Relaxed structures: NiGe

A uniaxial stress strained NiGe along [100]. Positive strain is tensile. The atoms and the rest of the lattice relaxed, so that the only stress is the imposed one.

NiGe (Pnma), -1.6% uniaxial strain along [100], relaxed in PBEsol (Quantum ESPRESSO):
{"group": "Pnma", "cell": {"a": 5.229, "b": 3.473, "c": 5.742}, "sites": [["Ge", "4c", 0.1884, 0.25, 0.4099], ["Ni", "4c", 0.0075, 0.25, 0.8101]]}

NiGe (Pnma), -1.6% uniaxial strain along [100], relaxed in PBE (our DFT code):
{"group": "Pnma", "cell": {"a": 5.306, "b": 3.52, "c": 5.856}, "sites": [["Ge", "4c", 0.1901, 0.25, 0.4108], ["Ni", "4c", 0.0061, 0.25, 0.8084]]}

NiGe (Pnma), -1.6% uniaxial strain along [100], relaxed in r2SCAN (our DFT code):
{"group": "Pnma", "cell": {"a": 5.237, "b": 3.469, "c": 5.828}, "sites": [["Ge", "4c", 0.1908, 0.25, 0.4134], ["Ni", "4c", 0.0053, 0.25, 0.8063]]}

NiGe (Pnma), -0.8% uniaxial strain along [100], relaxed in PBEsol (Quantum ESPRESSO):
{"group": "Pnma", "cell": {"a": 5.271, "b": 3.455, "c": 5.738}, "sites": [["Ge", "4c", 0.1885, 0.25, 0.4108], ["Ni", "4c", 0.0072, 0.25, 0.8106]]}

NiGe (Pnma), -0.8% uniaxial strain along [100], relaxed in PBE (our DFT code):
{"group": "Pnma", "cell": {"a": 5.349, "b": 3.502, "c": 5.849}, "sites": [["Ge", "4c", 0.19, 0.25, 0.4116], ["Ni", "4c", 0.0059, 0.25, 0.809]]}

NiGe (Pnma), -0.8% uniaxial strain along [100], relaxed in r2SCAN (our DFT code):
{"group": "Pnma", "cell": {"a": 5.28, "b": 3.453, "c": 5.818}, "sites": [["Ge", "4c", 0.1907, 0.25, 0.414], ["Ni", "4c", 0.0051, 0.25, 0.807]]}

NiGe (Pnma), +0.8% uniaxial strain along [100], relaxed in PBEsol (Quantum ESPRESSO):
{"group": "Pnma", "cell": {"a": 5.356, "b": 3.423, "c": 5.725}, "sites": [["Ge", "4c", 0.1888, 0.25, 0.4122], ["Ni", "4c", 0.0068, 0.25, 0.8114]]}

NiGe (Pnma), +0.8% uniaxial strain along [100], relaxed in PBE (our DFT code):
{"group": "Pnma", "cell": {"a": 5.435, "b": 3.473, "c": 5.828}, "sites": [["Ge", "4c", 0.1901, 0.25, 0.4127], ["Ni", "4c", 0.0055, 0.25, 0.8101]]}

NiGe (Pnma), +0.8% uniaxial strain along [100], relaxed in r2SCAN (our DFT code):
{"group": "Pnma", "cell": {"a": 5.365, "b": 3.429, "c": 5.792}, "sites": [["Ge", "4c", 0.1907, 0.25, 0.4147], ["Ni", "4c", 0.0047, 0.25, 0.8082]]}

NiGe (Pnma), +1.6% uniaxial strain along [100], relaxed in PBEsol (Quantum ESPRESSO):
{"group": "Pnma", "cell": {"a": 5.399, "b": 3.408, "c": 5.715}, "sites": [["Ge", "4c", 0.1889, 0.25, 0.4129], ["Ni", "4c", 0.0067, 0.25, 0.8119]]}

NiGe (Pnma), +1.6% uniaxial strain along [100], relaxed in PBE (our DFT code):
{"group": "Pnma", "cell": {"a": 5.478, "b": 3.459, "c": 5.817}, "sites": [["Ge", "4c", 0.1901, 0.25, 0.4133], ["Ni", "4c", 0.0054, 0.25, 0.8107]]}

NiGe (Pnma), +1.6% uniaxial strain along [100], relaxed in r2SCAN (our DFT code):
{"group": "Pnma", "cell": {"a": 5.407, "b": 3.417, "c": 5.78}, "sites": [["Ge", "4c", 0.1906, 0.25, 0.4151], ["Ni", "4c", 0.0045, 0.25, 0.8088]]}

NiGe (Pnma), +1.6% uniaxial strain along [100], other dimensions held, relaxed in PBEsol (Quantum ESPRESSO):
{"group": "Pnma", "cell": {"a": 5.399, "b": 3.439, "c": 5.728}, "sites": [["Ge", "4c", 0.1894, 0.25, 0.4119], ["Ni", "4c", 0.0064, 0.25, 0.8113]]}

NiGe (Pnma), +1.6% uniaxial strain along [100], other dimensions held, relaxed in PBE (our DFT code):
{"group": "Pnma", "cell": {"a": 5.478, "b": 3.487, "c": 5.839}, "sites": [["Ge", "4c", 0.1908, 0.25, 0.4126], ["Ni", "4c", 0.005, 0.25, 0.8098]]}

NiGe (Pnma), +1.6% uniaxial strain along [100], other dimensions held, relaxed in r2SCAN (our DFT code):
{"group": "Pnma", "cell": {"a": 5.407, "b": 3.439, "c": 5.807}, "sites": [["Ge", "4c", 0.1914, 0.25, 0.4149], ["Ni", "4c", 0.0041, 0.25, 0.8079]]}
